Relaxed structures: Zr2InN

In Zr2InN, one Zr atom in 16 was replaced by Na, Sc or W. All runs used one cell of 32 atoms, in which the atoms and the lattice relaxed.

Na substituting for Zr in Zr2InN (P63/mmc), 1 in 16, relaxed in r2SCAN:
{"group": "P3m1", "cell": {"a": 6.614, "c": 14.851}, "sites": [["In", "1a", 0, 0, 0.2512], ["In", "1c", "2/3", "1/3", 0.7482], ["In", "3d", 0.0041, 0.5021, 0.2503], ["In", "3d", 0.1698, 0.3395, 0.75], ["N", "1b", "1/3", "2/3", 0.0011], ["N", "1b", "1/3", "2/3", 0.5023], ["N", "3d", 0.3344, 0.1672, 0.9999], ["N", "3d", 0.3444, 0.1722, 0.4971], ["Na", "1a", 0, 0, 0.5929], ["Zr", "1a", 0, 0, 0.9176], ["Zr", "1c", "2/3", "1/3", 0.085], ["Zr", "1c", "2/3", "1/3", 0.4117], ["Zr", "3d", 0.1654, 0.3308, 0.4189], ["Zr", "3d", 0.1665, 0.3331, 0.0837], ["Zr", "3d", 0.5001, 0.0001, 0.9169], ["Zr", "3d", 0.5017, 0.0034, 0.5798]]}

Na substituting for Zr in Zr2InN (P63/mmc), 1 in 16, relaxed in PBEsol:
{"group": "P3m1", "cell": {"a": 6.56, "c": 14.738}, "sites": [["In", "1a", 0, 0, 0.2511], ["In", "1c", "2/3", "1/3", 0.7481], ["In", "3d", 0.0039, 0.502, 0.2502], ["In", "3d", 0.17, 0.3399, 0.7502], ["N", "1b", "1/3", "2/3", 0.001], ["N", "1b", "1/3", "2/3", 0.5017], ["N", "3d", 0.3342, 0.1671, 0.0003], ["N", "3d", 0.3435, 0.1717, 0.4968], ["Na", "1a", 0, 0, 0.5937], ["Zr", "1a", 0, 0, 0.9179], ["Zr", "1c", "2/3", "1/3", 0.0846], ["Zr", "1c", "2/3", "1/3", 0.412], ["Zr", "3d", 0.1655, 0.3311, 0.4189], ["Zr", "3d", 0.1665, 0.333, 0.0835], ["Zr", "3d", 0.5002, 0.0003, 0.9173], ["Zr", "3d", 0.5016, 0.0032, 0.5794]]}

Na substituting for Zr in Zr2InN (P63/mmc), 1 in 16, relaxed in HSE06:
{"group": "P3m1", "cell": {"a": 6.583, "c": 14.845}, "sites": [["In", "1a", 0, 0, 0.2515], ["In", "1c", "2/3", "1/3", 0.748], ["In", "3d", 0.0039, 0.502, 0.2503], ["In", "3d", 0.1695, 0.3391, 0.75], ["N", "1b", "1/3", "2/3", 0.0011], ["N", "1b", "1/3", "2/3", 0.5022], ["N", "3d", 0.3344, 0.1672, 0.9999], ["N", "3d", 0.3448, 0.1724, 0.497], ["Na", "1a", 0, 0, 0.593], ["Zr", "1a", 0, 0, 0.918], ["Zr", "1c", "2/3", "1/3", 0.0848], ["Zr", "1c", "2/3", "1/3", 0.4119], ["Zr", "3d", 0.1656, 0.3312, 0.4193], ["Zr", "3d", 0.1665, 0.333, 0.0835], ["Zr", "3d", 0.5001, 0.0002, 0.9173], ["Zr", "3d", 0.5016, 0.0032, 0.5792]]}

Na substituting for Zr in Zr2InN (P63/mmc), 1 in 16, relaxed in HISS:
{"group": "P3m1", "cell": {"a": 6.571, "c": 14.808}, "sites": [["In", "1a", 0, 0, 0.2516], ["In", "1c", "2/3", "1/3", 0.7482], ["In", "3d", 0.0041, 0.5021, 0.2503], ["In", "3d", 0.1694, 0.3388, 0.75], ["N", "1b", "1/3", "2/3", 0.0011], ["N", "1b", "1/3", "2/3", 0.5025], ["N", "3d", 0.3344, 0.1672, 0.9997], ["N", "3d", 0.3454, 0.1727, 0.4971], ["Na", "1a", 0, 0, 0.5927], ["Zr", "1a", 0, 0, 0.9177], ["Zr", "1c", "2/3", "1/3", 0.0851], ["Zr", "1c", "2/3", "1/3", 0.4115], ["Zr", "3d", 0.1656, 0.3312, 0.419], ["Zr", "3d", 0.1665, 0.3331, 0.0838], ["Zr", "3d", 0.5001, 0.0001, 0.917], ["Zr", "3d", 0.5016, 0.0033, 0.5798]]}

Sc substituting for Zr in Zr2InN (P63/mmc), 1 in 16, relaxed in r2SCAN:
{"group": "P3m1", "cell": {"a": 6.59, "c": 14.86}, "sites": [["In", "1a", 0, 0, 0.2505], ["In", "1c", "2/3", "1/3", 0.7491], ["In", "3d", 0.1661, 0.3322, 0.749], ["In", "3d", 0.5, 0.0001, 0.2505], ["N", "1b", "1/3", "2/3", 0.501], ["N", "1b", "1/3", "2/3", 0.9998], ["N", "3d", 0.3306, 0.1653, 0.5017], ["N", "3d", 0.3336, 0.1668, 0.9995], ["Sc", "1a", 0, 0, 0.5827], ["Zr", "1a", 0, 0, 0.9159], ["Zr", "1c", "2/3", "1/3", 0.084], ["Zr", "1c", "2/3", "1/3", 0.4166], ["Zr", "3d", 0.0001, 0.5001, 0.9156], ["Zr", "3d", 0.1666, 0.3332, 0.4173], ["Zr", "3d", 0.1667, 0.3334, 0.0839], ["Zr", "3d", 0.5004, 0.0007, 0.5825]]}

Sc substituting for Zr in Zr2InN (P63/mmc), 1 in 16, relaxed in PBEsol:
{"group": "P3m1", "cell": {"a": 6.535, "c": 14.739}, "sites": [["In", "1a", 0, 0, 0.2505], ["In", "1c", "2/3", "1/3", 0.7493], ["In", "3d", 0.1662, 0.3324, 0.7491], ["In", "3d", 0.5, 0.0001, 0.2505], ["N", "1b", "1/3", "2/3", 0.5008], ["N", "1b", "1/3", "2/3", 0.9999], ["N", "3d", 0.3308, 0.1654, 0.5014], ["N", "3d", 0.3336, 0.1668, 0.9997], ["Sc", "1a", 0, 0, 0.5825], ["Zr", "1a", 0, 0, 0.9162], ["Zr", "1c", "2/3", "1/3", 0.0837], ["Zr", "1c", "2/3", "1/3", 0.4168], ["Zr", "3d", 0.0001, 0.5, 0.916], ["Zr", "3d", 0.1665, 0.333, 0.4175], ["Zr", "3d", 0.1667, 0.3334, 0.0837], ["Zr", "3d", 0.5003, 0.0007, 0.5824]]}

Sc substituting for Zr in Zr2InN (P63/mmc), 1 in 16, relaxed in HSE06:
{"group": "P3m1", "cell": {"a": 6.563, "c": 14.833}, "sites": [["In", "1a", 0, 0, 0.2509], ["In", "1c", "2/3", "1/3", 0.749], ["In", "3d", 0.1662, 0.3324, 0.7489], ["In", "3d", 0.5001, 0.0002, 0.2507], ["N", "1b", "1/3", "2/3", 0.501], ["N", "1b", "1/3", "2/3", 0.9998], ["N", "3d", 0.3303, 0.1652, 0.5014], ["N", "3d", 0.3336, 0.1668, 0.9995], ["Sc", "1a", 0, 0, 0.5823], ["Zr", "1a", 0, 0, 0.916], ["Zr", "1c", "2/3", "1/3", 0.0838], ["Zr", "1c", "2/3", "1/3", 0.4173], ["Zr", "3d", 0.0002, 0.5001, 0.9159], ["Zr", "3d", 0.1667, 0.3334, 0.0838], ["Zr", "3d", 0.1668, 0.3335, 0.418], ["Zr", "3d", 0.5003, 0.0007, 0.5817]]}

Sc substituting for Zr in Zr2InN (P63/mmc), 1 in 16, relaxed in HISS:
{"group": "P3m1", "cell": {"a": 6.551, "c": 14.8}, "sites": [["In", "1a", 0, 0, 0.2508], ["In", "1c", "2/3", "1/3", 0.749], ["In", "3d", 0.1661, 0.3322, 0.749], ["In", "3d", 0.5002, 0.0003, 0.2506], ["N", "1b", "1/3", "2/3", 0.5012], ["N", "1b", "1/3", "2/3", 0.9997], ["N", "3d", 0.3302, 0.1651, 0.5016], ["N", "3d", 0.3336, 0.1668, 0.9994], ["Sc", "1a", 0, 0, 0.5826], ["Zr", "1a", 0, 0, 0.9157], ["Zr", "1c", "2/3", "1/3", 0.0841], ["Zr", "1c", "2/3", "1/3", 0.417], ["Zr", "3d", 0.0002, 0.5001, 0.9156], ["Zr", "3d", 0.1667, 0.3334, 0.084], ["Zr", "3d", 0.1669, 0.3337, 0.4177], ["Zr", "3d", 0.5003, 0.0006, 0.582]]}

W substituting for Zr in Zr2InN (P63/mmc), 1 in 16, relaxed in r2SCAN:
{"group": "P3m1", "cell": {"a": 6.532, "c": 14.897}, "sites": [["In", "1a", 0, 0, 0.2507], ["In", "1c", "2/3", "1/3", 0.7505], ["In", "3d", 0.0008, 0.5004, 0.251], ["In", "3d", 0.1613, 0.3227, 0.7466], ["N", "1b", "1/3", "2/3", 0.5013], ["N", "1b", "1/3", "2/3", 0.9998], ["N", "3d", 0.3313, 0.1657, 0.5018], ["N", "3d", 0.3348, 0.1674, 0.9993], ["W", "1a", 0, 0, 0.5814], ["Zr", "1a", 0, 0, 0.9161], ["Zr", "1c", "2/3", "1/3", 0.0839], ["Zr", "1c", "2/3", "1/3", 0.4175], ["Zr", "3d", 0.0004, 0.5002, 0.9135], ["Zr", "3d", 0.0005, 0.5002, 0.5856], ["Zr", "3d", 0.1656, 0.3311, 0.4179], ["Zr", "3d", 0.1668, 0.3336, 0.0839]]}

W substituting for Zr in Zr2InN (P63/mmc), 1 in 16, relaxed in PBEsol:
{"group": "P3m1", "cell": {"a": 6.482, "c": 14.767}, "sites": [["In", "1a", 0, 0, 0.2507], ["In", "1c", "2/3", "1/3", 0.7504], ["In", "3d", 0.0006, 0.5003, 0.251], ["In", "3d", 0.1614, 0.3227, 0.7466], ["N", "1b", "1/3", "2/3", 0.501], ["N", "1b", "1/3", "2/3", 0.9994], ["N", "3d", 0.3307, 0.1654, 0.5022], ["N", "3d", 0.3345, 0.1673, 0.9993], ["W", "1a", 0, 0, 0.5797], ["Zr", "1a", 0, 0, 0.9161], ["Zr", "1c", "2/3", "1/3", 0.0835], ["Zr", "1c", "2/3", "1/3", 0.4184], ["Zr", "3d", 0.0003, 0.5001, 0.9138], ["Zr", "3d", 0.0009, 0.5005, 0.5855], ["Zr", "3d", 0.1658, 0.3317, 0.4181], ["Zr", "3d", 0.1668, 0.3337, 0.0837]]}

W substituting for Zr in Zr2InN (P63/mmc), 1 in 16, relaxed in HSE06:
{"group": "P3m1", "cell": {"a": 6.505, "c": 14.874}, "sites": [["In", "1a", 0, 0, 0.2509], ["In", "1c", "2/3", "1/3", 0.7506], ["In", "3d", 0.001, 0.5005, 0.251], ["In", "3d", 0.1617, 0.3235, 0.7465], ["N", "1b", "1/3", "2/3", 0], ["N", "1b", "1/3", "2/3", 0.5012], ["N", "3d", 0.332, 0.166, 0.5015], ["N", "3d", 0.335, 0.1675, 0.9993], ["W", "1a", 0, 0, 0.5807], ["Zr", "1a", 0, 0, 0.9165], ["Zr", "1c", "2/3", "1/3", 0.0836], ["Zr", "1c", "2/3", "1/3", 0.418], ["Zr", "3d", 0.0004, 0.5002, 0.9141], ["Zr", "3d", 0.0006, 0.5003, 0.585], ["Zr", "3d", 0.1655, 0.331, 0.4186], ["Zr", "3d", 0.1668, 0.3335, 0.0835]]}

W substituting for Zr in Zr2InN (P63/mmc), 1 in 16, relaxed in HISS:
{"group": "P3m1", "cell": {"a": 6.491, "c": 14.843}, "sites": [["In", "1a", 0, 0, 0.2509], ["In", "1c", "2/3", "1/3", 0.7506], ["In", "3d", 0.0011, 0.5006, 0.251], ["In", "3d", 0.1616, 0.3233, 0.7464], ["N", "1b", "1/3", "2/3", 0.0003], ["N", "1b", "1/3", "2/3", 0.5015], ["N", "3d", 0.3328, 0.1664, 0.5011], ["N", "3d", 0.3352, 0.1676, 0.9993], ["W", "1a", 0, 0, 0.5819], ["Zr", "1a", 0, 0, 0.9164], ["Zr", "1c", "2/3", "1/3", 0.084], ["Zr", "1c", "2/3", "1/3", 0.4174], ["Zr", "3d", 0.0003, 0.5002, 0.5852], ["Zr", "3d", 0.0004, 0.5002, 0.9138], ["Zr", "3d", 0.1653, 0.3307, 0.4183], ["Zr", "3d", 0.1667, 0.3335, 0.0838]]}
